Computed properties of Hf3Zr2N5 (Immm)

The starting structure is that of HfN (Fm-3m), with 2/5 of the Hf replaced by Zr in one ordered arrangement.

How was it computed?
PBEsol: plane-wave DFT (Quantum ESPRESSO), gave the structure
PET-OMAD-S: machine-learned potential, relaxed for itself

Computing times, on virtual CPUs of a shared server
Method | k-points | One run
PBEsol (Quantum ESPRESSO) | 10×10×10 | 2.7 min on 16 CPUs
r2SCAN (VASP) | 10×10×10 | not given
PET-OMAD-S | n/a | under 1 s on 1 CPU
One run is the wall time to compute the 10-atom cell from scratch, at fixed geometry with those k-points, plus any analysis of its bands, orbitals and charges, which differs between methods.

The density of states is a broadened average over interpolated bands, and can be 20% or more from the value at the Fermi level itself. The k-mesh alone can make changes of about 3% in the density of states, so its trend here is hardly resolved.

Where are the atoms?
Orthorhombic, Immm (No. 71), with a = 3.191 Å, b = 4.517 Å, c = 16.010 Å
N 4j (0, 1/2, 0.0977), 4j (1/2, 0, 0.1972), 2b (1/2, 0, 0)
Zr 4i (0, 0, 0.2994)
Hf 4i (0, 0, 0.1004), 2c (0, 0, 1/2)

What does the calculation predict?
Property | Method and value
Formation energy (eV/atom) | PBEsol gives −1.966, PET-OMAD-S gives −1.959
Volume per atom (Å³) | PBEsol gives 11.54, PET-OMAD-S gives 11.53
Bulk modulus (GPa) | PET-OMAD-S gives 258
Density of states at E_F (states/eV per atom) | PBEsol gives 0.29

It has no band gap in PBEsol, and the states at the Fermi level are mainly Hf d and Zr d.

What is known of its stability?
At 0 K, PET-OMAD-S finds no imaginary vibration in a supercell of 80 atoms.